Relaxed structures: VIr8Ni2

In VIr8Ni2, one Ir atom in 24 (site 4 of 4) was replaced by Cu or Pd. All runs used one cell of 33 atoms, in which the atoms and the lattice relaxed.

VIr8Ni2 (P-1), relaxed in r2SCAN:
{"group": "P-1", "cell": {"a": 3.782, "b": 6.0, "c": 7.05, "alpha": 105.2, "beta": 105.56, "gamma": 90.01}, "sites": [["Ir", "2i", 0.094, 0.4537, 0.1876], ["Ir", "2i", 0.1815, 0.9093, 0.3632], ["Ir", "2i", 0.3646, 0.8202, 0.7291], ["Ir", "2i", 0.4568, 0.2683, 0.9136], ["Ni", "2i", 0.2736, 0.3678, 0.5472], ["V", "1a", 0, 0, 0]]}

VIr8Ni2 (P-1), relaxed in PBEsol:
{"group": "P-1", "cell": {"a": 3.766, "b": 5.977, "c": 7.025, "alpha": 105.18, "beta": 105.55, "gamma": 90.01}, "sites": [["Ir", "2i", 0.0938, 0.4538, 0.1872], ["Ir", "2i", 0.1816, 0.9092, 0.3633], ["Ir", "2i", 0.3645, 0.82, 0.729], ["Ir", "2i", 0.4567, 0.2683, 0.9134], ["Ni", "2i", 0.2735, 0.3674, 0.547], ["V", "1a", 0, 0, 0]]}

Cu substituting for Ir (site 4 of 4) in VIr8Ni2 (P-1), 1 in 24, relaxed in r2SCAN:
33
Lattice="-1.6263 3.7785 5.7614 -5.1573 1.888 -5.7439 -6.7845 -5.6676 0.0163" pbc="T T T"
Ir -10.395 -1.902 -4.699
Ir -6.175 -0.009 -4.198
Ni -8.823 -0.002 -3.602
Ir -4.631 1.885 -3.127
Ir -7.315 -1.906 -2.613
Ir -7.318 1.892 -2.592
Ni -9.905 -1.881 -2.106
Ni -3.118 -0.004 -2.114
Ir -5.754 -0.009 -1.517
Ir -5.77 3.785 -1.529
Ir -8.328 -3.782 -1.031
Ir -8.321 -0.006 -0.987
Ir -4.171 -1.91 -0.5
Ir -10.948 -0.001 -0.503
Ir -4.169 1.909 -0.5
V -6.771 -1.898 -0.002
V -0.017 -0.003 0.007
V -6.764 1.899 0.003
Ir -9.387 -1.886 0.548
Ir -2.633 0.003 0.532
Ir -9.376 1.881 0.541
Ir -5.252 0.003 1.067
Ir -5.237 3.787 1.05
Ir -7.801 -3.768 1.558
Cu -7.838 -0.002 1.604
Ni -10.455 0.002 2.137
Ni -3.676 1.888 2.128
Ir -6.238 -1.882 2.609
Ir -6.247 1.884 2.621
Ir -8.944 -1.876 3.143
Ni -4.749 -0.004 3.642
Ir -7.395 -0.002 4.248
Ir -3.171 1.898 4.721

Cu substituting for Ir (site 4 of 4) in VIr8Ni2 (P-1), 1 in 24, relaxed in PBEsol:
33
Lattice="-1.6181 3.7613 5.7401 -5.1428 1.8793 -5.7259 -6.7618 -5.6417 0.0129" pbc="T T T"
Ir -10.363 -1.891 -4.687
Ir -6.158 -0.008 -4.186
Ni -8.796 -0.002 -3.596
Ir -4.619 1.877 -3.118
Ir -7.289 -1.896 -2.607
Ir -7.292 1.883 -2.587
Ni -9.872 -1.872 -2.101
Ni -3.107 -0.005 -2.106
Ir -5.735 -0.008 -1.514
Ir -5.75 3.766 -1.526
Ir -8.301 -3.764 -1.031
Ir -8.293 -0.006 -0.99
Ir -4.157 -1.899 -0.502
Ir -10.913 -0.001 -0.505
Ir -4.154 1.898 -0.501
V -6.75 -1.889 -0.004
V -0.014 -0.003 0.005
V -6.743 1.89 0.001
Ir -9.356 -1.877 0.541
Ir -2.624 0.002 0.53
Ir -9.347 1.872 0.535
Ir -5.219 3.768 1.045
Ir -5.231 0.003 1.061
Ir -7.776 -3.752 1.549
Cu -7.809 -0.002 1.589
Ni -10.421 0.002 2.123
Ni -3.662 1.88 2.116
Ir -6.221 -1.872 2.599
Ir -6.229 1.874 2.61
Ir -8.908 -1.867 3.128
Ni -4.73 -0.004 3.632
Ir -7.367 -0.001 4.228
Ir -3.157 1.889 4.702

Pd substituting for Ir (site 4 of 4) in VIr8Ni2 (P-1), 1 in 24, relaxed in r2SCAN:
33
Lattice="-1.6287 3.7864 5.7735 -5.1668 1.8925 -5.7569 -6.7954 -5.6787 0.0156" pbc="T T T"
V -5.167 1.89 -5.756
Ir -10.418 -1.902 -4.712
Ir -6.186 -0.009 -4.205
Ni -8.835 0.001 -3.619
Ir -4.636 1.89 -3.138
Ir -7.336 -1.889 -2.597
Ir -7.326 1.899 -2.599
Ni -9.92 -1.89 -2.105
Ni -3.125 -0.003 -2.115
Ir -5.778 -0.002 -1.52
Ir -5.777 3.789 -1.532
Ir -8.344 -3.793 -1.026
Ir -8.357 0.003 -1.033
Ir -4.182 -1.904 -0.505
Ir -10.971 0.001 -0.492
Ir -4.18 1.904 -0.504
V -6.781 -1.909 -0.01
V -6.78 1.91 -0.004
Ir -9.414 -1.908 0.535
Ir -2.628 0.002 0.532
Ir -9.411 1.906 0.529
Ir -5.249 3.791 1.049
Ir -5.227 0.004 1.066
Ir -7.816 -3.777 1.563
Pd -7.837 -0.001 1.578
Ni -3.675 1.892 2.132
Ni -10.488 0.001 2.155
Ir -6.231 -1.905 2.63
Ir -6.238 1.907 2.639
Ir -8.967 -1.901 3.171
Ni -4.758 0.002 3.654
Ir -7.41 -0.002 4.256
Ir -3.172 1.899 4.741

Pd substituting for Ir (site 4 of 4) in VIr8Ni2 (P-1), 1 in 24, relaxed in PBEsol:
33
Lattice="-1.6203 3.7689 5.752 -5.1515 1.8837 -5.7386 -6.7717 -5.6525 0.0123" pbc="T T T"
Ir -10.384 -1.892 -4.699
Ir -6.168 -0.008 -4.194
Ni -8.807 0 -3.613
Ir -4.624 1.881 -3.129
Ir -7.308 -1.88 -2.592
Ir -7.299 1.889 -2.594
Ni -9.886 -1.882 -2.099
Ni -3.114 -0.004 -2.107
Ir -5.757 -0.002 -1.518
Ir -5.755 3.771 -1.529
Ir -8.314 -3.774 -1.026
Ir -8.327 0.002 -1.032
Ir -4.166 -1.894 -0.508
Ir -10.934 0.001 -0.496
Ir -4.165 1.894 -0.506
V -6.759 -1.899 -0.009
V -6.758 1.9 -0.005
V -6.772 5.651 0.014
Ir -9.382 -1.898 0.53
Ir -2.618 0.001 0.53
Ir -9.379 1.896 0.526
Ir -5.231 3.773 1.044
Ir -5.209 0.003 1.059
Ir -7.789 -3.76 1.554
Pd -7.808 0 1.567
Ni -10.45 0.001 2.139
Ni -3.662 1.884 2.12
Ir -6.215 -1.894 2.619
Ir -6.221 1.896 2.626
Ir -8.929 -1.891 3.155
Ni -4.738 0.001 3.642
Ir -7.38 -0.001 4.235
Ir -3.159 1.89 4.721
